Relaxed structures: HoSI

In HoSI, every I atom was replaced by Cl or Br. Each began in the structure of HoSI, and the atoms and the lattice relaxed within its symmetry.

HoSI (Pmmn), spin-polarized, relaxed in rev-vdW-DF2 (VASP):
{"group": "Pmmn", "origin": 2, "cell": {"a": 4.195, "b": 5.353, "c": 8.878}, "sites": [["Ho", "2a", 0.25, 0.25, 0.8793], ["I", "2b", 0.25, 0.75, 0.3677], ["S", "2b", 0.25, 0.75, 0.925]]}

HoSBr (Pmmn), held on the lattice of HoSI, spin-polarized, relaxed in rev-vdW-DF2 (VASP):
{"group": "Pmmn", "origin": 2, "cell": {"a": 4.195, "b": 5.353, "c": 8.879}, "sites": [["Br", "2b", 0.25, 0.75, 0.3436], ["Ho", "2a", 0.25, 0.25, 0.8714], ["S", "2b", 0.25, 0.75, 0.9273]]}
